Relaxed structures: CaMg2

In CaMg2, one Ca atom in 12 was replaced by Zr or Eu. All runs used one cell of 36 atoms, in which the atoms and the lattice relaxed.

CaMg2 (P63/mmc), relaxed in PBEsol (VASP):
{"group": "P6_3/mmc", "cell": {"a": 6.207, "c": 9.932}, "sites": [["Ca", "4f", "1/3", "2/3", 0.0619], ["Mg", "2a", 0, 0, 0], ["Mg", "6h", 0.1695, 0.3389, 0.75]]}

CaMg2 (P63/mmc), relaxed in PBE (CP2K):
{"group": "P6_3/mmc", "cell": {"a": 6.275, "c": 10.058}, "sites": [["Ca", "4f", "1/3", "2/3", 0.0621], ["Mg", "2a", 0, 0, 0], ["Mg", "6h", 0.1701, 0.3402, 0.75]]}

Zr substituting for Ca in CaMg2 (P63/mmc), 1 in 12, relaxed in PBEsol (VASP):
{"group": "P31m", "cell": {"a": 10.648, "c": 9.896}, "sites": [["Ca", "1a", 0, 0, 0.9306], ["Ca", "2b", "1/3", "2/3", 0.5615], ["Ca", "2b", "1/3", "2/3", 0.9358], ["Ca", "3c", 0, 0.6678, 0.062], ["Ca", "3c", 0, 0.6729, 0.4411], ["Mg", "3c", 0, 0.1612, 0.258], ["Mg", "3c", 0, 0.3242, 0.5008], ["Mg", "3c", 0, 0.3309, 0.0016], ["Mg", "3c", 0, 0.5012, 0.7502], ["Mg", "6d", 0.1591, 0.8351, 0.7453], ["Mg", "6d", 0.1678, 0.504, 0.2507], ["Zr", "1a", 0, 0, 0.5578]]}

Zr substituting for Ca in CaMg2 (P63/mmc), 1 in 12, relaxed in r2SCAN (VASP):
{"group": "P31m", "cell": {"a": 10.711, "c": 9.986}, "sites": [["Ca", "1a", 0, 0, 0.9326], ["Ca", "2b", "1/3", "2/3", 0.5618], ["Ca", "2b", "1/3", "2/3", 0.9353], ["Ca", "3c", 0, 0.6678, 0.0624], ["Ca", "3c", 0, 0.6717, 0.4407], ["Mg", "3c", 0, 0.1616, 0.2585], ["Mg", "3c", 0, 0.3239, 0.5007], ["Mg", "3c", 0, 0.331, 0.0016], ["Mg", "3c", 0, 0.5003, 0.7501], ["Mg", "6d", 0.1591, 0.8356, 0.7451], ["Mg", "6d", 0.1676, 0.5037, 0.2504], ["Zr", "1a", 0, 0, 0.5585]]}
